Relaxed structures: Ca2PbI6

One point defect at a time was put into Ca2PbI6: Ca vacancy; O interstitial; H interstitial. The perfect cell has 27 atoms. Its lattice was held, and the atoms relaxed.

Ca2PbI6 (P-31m), relaxed in r2SCAN+D3(BJ) (our DFT code):
{"group": "P-31m", "cell": {"a": 7.836, "c": 7.008}, "sites": [["Ca", "2c", "1/3", "2/3", 0], ["I", "6k", 0, 0.343, 0.2553], ["Pb", "1a", 0, 0, 0]]}

Ca2PbI6 (P-31m), relaxed in r2SCAN+rVV10 (our DFT code):
{"group": "P-31m", "cell": {"a": 7.816, "c": 6.977}, "sites": [["Ca", "2c", "1/3", "2/3", 0], ["I", "6k", 0, 0.3429, 0.2569], ["Pb", "1a", 0, 0, 0]]}

Ca2PbI6 (P-31m), relaxed in LDA (CP2K):
{"group": "P-31m", "cell": {"a": 7.639, "c": 6.774}, "sites": [["Ca", "2c", "1/3", "2/3", 0], ["I", "6k", 0, 0.3427, 0.2626], ["Pb", "1a", 0, 0, 0]]}

A neutral Ca vacancy in Ca2PbI6 (P-31m), 27-atom cell, spin-polarized, relaxed in r2SCAN+D3(BJ) (our DFT code):
{"group": "R32", "cell": {"a": 13.572, "c": 21.024}, "sites": [["Ca", "6c", 0, 0, 0.1684], ["Ca", "9e", 0, 0.3318, 0.5], ["I", "18f", 0.1067, 0.2193, 0.0817], ["I", "18f", 0.1078, 0.2252, 0.4134], ["I", "18f", 0.111, 0.2222, 0.7493], ["Pb", "9e", 0, 0.68, 0.5]]}

A neutral Ca vacancy in Ca2PbI6 (P-31m), 27-atom cell, spin-polarized, relaxed in rVV10 (our DFT code):
{"group": "R32", "cell": {"a": 13.615, "c": 20.706}, "sites": [["Ca", "6c", 0, 0, 0.1682], ["Ca", "9e", 0, 0.335, 0.5], ["I", "18f", 0.0994, 0.2213, 0.4101], ["I", "18f", 0.1041, 0.2181, 0.0791], ["I", "18f", 0.1094, 0.8882, 0.7465], ["Pb", "9e", 0, 0.6818, 0.5]]}

A neutral Ca vacancy in Ca2PbI6 (P-31m), 27-atom cell, spin-polarized, relaxed in r2SCAN+rVV10 (our DFT code):
{"group": "R32", "cell": {"a": 13.538, "c": 20.931}, "sites": [["Ca", "6c", 0, 0, 0.1683], ["Ca", "9e", 0, 0.3317, 0.5], ["I", "18f", 0.1068, 0.2194, 0.0812], ["I", "18f", 0.1072, 0.2244, 0.4129], ["I", "18f", 0.111, 0.8886, 0.7488], ["Pb", "9e", 0, 0.6803, 0.5]]}

A neutral Ca vacancy in Ca2PbI6 (P-31m), 27-atom cell, spin-polarized, relaxed in LDA (CP2K):
{"group": "R32", "cell": {"a": 13.231, "c": 20.322}, "sites": [["Ca", "6c", 0, 0, 0.1682], ["Ca", "9e", 0, 0.3328, 0.5], ["I", "18f", 0.1054, 0.2244, 0.4105], ["I", "18f", 0.1064, 0.2193, 0.0793], ["I", "18f", 0.1103, 0.8882, 0.7469], ["Pb", "9e", 0, 0.6796, 0.5]]}

A neutral O interstitial in Ca2PbI6 (P-31m), 27-atom cell, relaxed in r2SCAN+D3(BJ) (our DFT code):
28
Lattice="7.8359 0 7.0081 -3.918 6.7861 7.0081 -3.918 -6.7861 7.0081" pbc="T T T"
I -2.55 -4.477 5.209
I 1.375 2.159 5.225
I -2.575 4.362 5.184
I 1.411 -2.346 5.301
I -2.699 -0.051 5.264
O 4.728 -0.114 6.328
Ca 0.019 4.413 6.942
Ca -3.92 -2.321 7.034
Ca 3.981 1.932 6.998
Ca -3.93 2.22 7.035
Ca 3.986 -2.066 7.091
Pb -0.016 -0.067 7.09
I -1.354 -2.439 8.833
I -1.348 2.306 8.816
I 2.552 -0.043 9.006
I 1.484 -6.384 11.507
I -2.693 -0.06 12.213
I 1.336 -2.411 12.279
I 1.313 2.425 12.312
Pb 3.843 6.721 13.929
Pb 0.02 -0.097 13.976
Ca -3.924 2.208 13.992
I -1.31 -2.445 15.707
I -5.309 -0.096 15.668
I 2.626 -4.563 15.808
I 2.666 -0.056 15.818
I -1.378 2.202 15.845
I 2.651 4.438 15.869

A neutral O interstitial in Ca2PbI6 (P-31m), 27-atom cell, relaxed in rVV10 (our DFT code):
28
Lattice="7.8605 0 6.9019 -3.9303 6.8074 6.9019 -3.9303 -6.8074 6.9019" pbc="T T T"
I -2.584 -4.484 5.088
I -2.721 -0.054 5.137
I 1.4 2.178 5.103
I -2.605 4.378 5.072
I 1.427 -2.373 5.162
O 4.834 -0.102 6.248
Ca 0.006 4.425 6.841
Ca -3.932 -2.325 6.945
Ca 4.027 -2.053 6.941
Ca 4.009 1.935 6.911
Ca -3.946 2.221 6.933
Pb -0.014 -0.072 6.982
I -1.363 2.315 8.741
I -1.357 -2.467 8.756
I 2.584 -0.063 8.919
I 1.528 -6.336 11.239
I 1.357 -2.437 12.041
I -2.729 -0.073 11.963
I 1.329 2.435 12.057
Pb 0.019 -0.11 13.736
Ca -3.968 2.203 13.755
Pb 3.786 6.737 13.763
I -1.324 -2.47 15.518
I -5.315 -0.101 15.49
I 2.671 -0.054 15.634
I -1.387 2.244 15.596
I 2.622 -4.536 15.665
I 2.631 4.408 15.707

A neutral O interstitial in Ca2PbI6 (P-31m), 27-atom cell, relaxed in r2SCAN+rVV10 (our DFT code):
28
Lattice="7.8164 0 6.977 -3.9082 6.7692 6.977 -3.9082 -6.7692 6.977" pbc="T T T"
I -2.553 -4.47 5.176
I -2.691 -0.05 5.23
I 1.375 2.152 5.19
I -2.575 4.355 5.152
I 1.411 -2.337 5.266
O 4.743 -0.119 6.311
Ca 0.017 4.404 6.908
Ca -3.91 -2.315 7.003
Ca 3.976 1.928 6.967
Ca -3.919 2.214 7.005
Ca 3.978 -2.065 7.066
Pb -0.016 -0.067 7.058
I -1.348 -2.433 8.804
I -1.343 2.3 8.788
I 2.546 -0.04 8.977
I 1.482 -6.365 11.448
I -2.686 -0.06 12.141
I 1.334 -2.405 12.212
I 1.312 2.423 12.244
Pb 0.02 -0.095 13.906
Ca -3.92 2.201 13.923
Pb 3.811 6.701 13.873
I -1.304 -2.437 15.643
I -5.301 -0.095 15.604
I 2.619 -4.548 15.756
I 2.655 -0.056 15.757
I -1.376 2.198 15.777
I 2.645 4.42 15.82

A neutral O interstitial in Ca2PbI6 (P-31m), 27-atom cell, relaxed in LDA (CP2K):
28
Lattice="7.6389 0 6.7742 -3.8194 6.6155 6.7742 -3.8194 -6.6155 6.7742" pbc="T T T"
I -2.538 -4.367 5
I -2.621 -0.05 5.045
I 1.345 2.109 5.01
I -2.563 4.269 4.996
I 1.38 -2.312 5.084
O 4.818 -0.108 6.148
Ca 3.921 1.895 6.737
Ca -0.012 4.302 6.722
Ca -3.819 -2.251 6.815
Ca 3.937 -2.003 6.796
Pb -0.006 -0.071 6.847
Pb 7.441 -0.071 6.76
Ca -3.834 2.148 6.811
I -1.311 -2.375 8.589
I -1.315 2.222 8.578
I 2.527 -0.052 8.709
I 1.527 -6.085 10.986
I 1.312 -2.314 11.81
I -2.637 -0.075 11.755
I 1.275 2.312 11.849
Pb 0.005 -0.127 13.51
Ca -3.89 2.127 13.502
I -1.283 -2.416 15.227
I -5.192 -0.102 15.208
I -1.37 2.176 15.301
I 2.544 -4.401 15.375
I 2.575 -0.058 15.351
I 2.561 4.282 15.428

A neutral H interstitial in Ca2PbI6 (P-31m), 27-atom cell, spin-polarized, relaxed in r2SCAN+D3(BJ) (our DFT code):
28
Lattice="7.8359 0 7.0081 -3.918 6.7861 7.0081 -3.918 -6.7861 7.0081" pbc="T T T"
I 5.369 -0.029 5.128
I -2.522 -4.487 5.227
I 1.341 -2.376 5.172
I -2.623 -0.029 5.242
I 1.341 2.319 5.172
I -2.522 4.43 5.227
H 2.943 -0.029 6.535
Ca 3.933 -2.187 6.936
Ca 3.933 2.13 6.936
Ca -3.892 -2.305 7.013
Pb 0.048 -0.029 6.988
Ca -3.892 2.248 7.013
Ca 0.054 4.494 7.01
I -1.302 -2.345 8.785
I -1.302 2.288 8.785
I 2.719 -0.029 8.965
I 1.374 -2.377 12.227
I -2.647 -0.029 12.222
I 1.374 2.32 12.227
Pb 0.04 -0.029 14.006
Ca -3.864 2.234 14.018
Pb -7.739 -0.029 14.052
I 2.577 -4.506 15.783
I -1.271 -2.409 15.758
I -5.045 -0.029 15.836
I 2.726 -0.029 15.799
I -1.271 2.351 15.758
I 2.577 4.449 15.783

A neutral H interstitial in Ca2PbI6 (P-31m), 27-atom cell, spin-polarized, relaxed in rVV10 (our DFT code):
28
Lattice="7.8605 0 6.9019 -3.9303 6.8074 6.9019 -3.9303 -6.8074 6.9019" pbc="T T T"
I 1.346 -2.385 5.038
I 5.407 -0.029 4.967
I 1.346 2.327 5.038
I -2.522 -4.482 5.092
I -2.659 -0.029 5.116
I -2.522 4.425 5.092
H 3.044 -0.029 6.413
Ca 3.94 -2.172 6.824
Ca 3.94 2.114 6.824
Ca -3.913 -2.315 6.91
Pb 0.045 -0.029 6.894
Ca -3.913 2.258 6.91
Ca 0.054 4.504 6.904
I -1.323 -2.371 8.712
I -1.323 2.313 8.712
I 2.717 -0.029 8.906
I 1.377 -2.404 11.991
I -2.676 -0.029 11.983
I 1.377 2.347 11.991
Pb -7.749 -0.029 13.845
Pb 0.035 -0.029 13.796
Ca -3.876 2.246 13.806
I 2.569 -4.517 15.597
I -1.28 -2.442 15.568
I 2.743 -0.029 15.619
I -1.28 2.385 15.568
I 2.569 4.459 15.597
I -5.038 -0.029 15.654

A neutral H interstitial in Ca2PbI6 (P-31m), 27-atom cell, spin-polarized, relaxed in r2SCAN+rVV10 (our DFT code):
28
Lattice="7.8164 0 6.977 -3.9082 6.7692 6.977 -3.9082 -6.7692 6.977" pbc="T T T"
I 1.338 -2.372 5.136
I 5.356 -0.029 5.095
I 1.338 2.315 5.136
I -2.516 -4.477 5.191
I -2.614 -0.029 5.208
I -2.516 4.42 5.191
H 2.916 -0.029 6.495
Ca 3.923 -2.183 6.906
Ca 3.923 2.126 6.906
Ca -3.881 -2.299 6.981
Pb 0.052 -0.029 6.958
Ca -3.881 2.242 6.981
Ca 0.053 4.484 6.979
I -1.297 -2.338 8.757
I -1.297 2.281 8.757
I 2.715 -0.029 8.937
I 1.37 -2.37 12.163
I -2.639 -0.029 12.157
I 1.37 2.313 12.163
Pb 0.04 -0.029 13.947
Pb -7.719 -0.029 13.989
Ca -3.855 2.228 13.956
I 2.572 -4.495 15.725
I -1.268 -2.402 15.701
I 2.72 -0.029 15.741
I -1.268 2.345 15.701
I 2.572 4.438 15.725
I -5.034 -0.029 15.778

A neutral H interstitial in Ca2PbI6 (P-31m), 27-atom cell, spin-polarized, relaxed in LDA (CP2K):
28
Lattice="7.6389 0 6.7742 -3.8194 6.6155 6.7742 -3.8194 -6.6155 6.7742" pbc="T T T"
I 5.296 -0.028 4.849
I -2.455 -4.368 5.005
I 1.288 -2.274 4.966
I -2.575 -0.028 5.034
I 1.288 2.218 4.966
I -2.455 4.312 5.005
H 3.105 -0.028 6.225
Ca 3.823 -2.083 6.7
Ca 3.823 2.028 6.7
Ca -3.815 -2.253 6.781
Pb 0.017 -0.028 6.81
Ca -3.815 2.197 6.781
Ca 0.055 4.372 6.78
I -1.296 -2.303 8.56
I -1.296 2.247 8.56
I 2.602 -0.028 8.737
I 1.319 -2.332 11.774
I -2.592 -0.028 11.766
I 1.319 2.276 11.774
Pb 0.031 -0.028 13.531
Pb -7.525 -0.028 13.588
Ca -3.764 2.188 13.554
I 2.502 -4.415 15.303
I -1.23 -2.36 15.27
I 2.639 -0.028 15.323
I -1.23 2.304 15.27
I 2.502 4.36 15.303
I -4.915 -0.028 15.359
